Relaxed structures: ZrS2

In ZrS2, a fraction x of the Zr atoms was replaced by Hf. Every composition used one cell of 9 atoms with 3 of these sites, and the atoms and the lattice relaxed.

ZrS2 (C2/m), relaxed in SCAN+rVV10 (VASP):
{"group": "C2/m", "cell": {"a": 18.885, "b": 3.7, "c": 5.857, "beta": 90.95}, "sites": [["S", "4i", 0.0534, 0.5, 0.2424], ["S", "4i", 0.1132, 0, 0.7536], ["S", "4i", 0.218, 0, 0.265], ["Zr", "2a", 0, 0, 0], ["Zr", "4i", 0.1654, 0.5, 0.5122]]}

HfZr2S6 (C2/m), relaxed in r2SCAN (our DFT code):
{"group": "C2/m", "cell": {"a": 18.806, "b": 3.704, "c": 5.94, "beta": 90.56}, "sites": [["Hf", "2a", 0, 0, 0], ["S", "4i", 0.055, 0.5, 0.2299], ["S", "4i", 0.1102, 0, 0.7434], ["S", "4i", 0.2193, 0, 0.2674], ["Zr", "4i", 0.1646, 0.5, 0.5077]]}

HfZr2S6 (C2/m), relaxed in PBEsol (our DFT code):
{"group": "C2/m", "cell": {"a": 18.704, "b": 3.641, "c": 5.81, "beta": 91.03}, "sites": [["Hf", "2a", 0, 0, 0], ["S", "4i", 0.0536, 0.5, 0.2421], ["S", "4i", 0.1126, 0, 0.756], ["S", "4i", 0.2176, 0, 0.26], ["Zr", "4i", 0.1661, 0.5, 0.5125]]}

HfZr2S6 (C2/m), relaxed in SCAN+rVV10 (VASP):
{"group": "C2/m", "cell": {"a": 18.811, "b": 3.679, "c": 5.802, "beta": 90.79}, "sites": [["Hf", "2a", 0, 0, 0], ["S", "4i", 0.0525, 0.5, 0.2403], ["S", "4i", 0.1121, 0, 0.7556], ["S", "4i", 0.2184, 0, 0.2608], ["Zr", "4i", 0.165, 0.5, 0.5104]]}

Hf2ZrS6 (Cm), relaxed in PBEsol (our DFT code):
{"group": "Cm", "cell": {"a": 18.648, "b": 3.631, "c": 5.804, "beta": 90.92}, "sites": [["Hf", "2a", 0.334, 0, 0.4895], ["Hf", "2a", 0.4993, 0.5, 0.0003], ["S", "2a", 0.0537, 0.5, 0.2407], ["S", "2a", 0.1123, 0, 0.7548], ["S", "2a", 0.219, 0, 0.2594], ["S", "2a", 0.283, 0.5, 0.7401], ["S", "2a", 0.3869, 0.5, 0.2475], ["S", "2a", 0.4457, 0, 0.7563], ["Zr", "2a", 0.1663, 0.5, 0.5115]]}

HfS2 (C2/m), relaxed in SCAN+rVV10 (VASP):
{"group": "C2/m", "cell": {"a": 18.616, "b": 3.642, "c": 5.781, "beta": 90.37}, "sites": [["Hf", "2a", 0, 0, 0], ["Hf", "4i", 0.1657, 0.5, 0.5047], ["S", "4i", 0.054, 0.5, 0.2397], ["S", "4i", 0.1123, 0, 0.7452], ["S", "4i", 0.2202, 0, 0.2599]]}
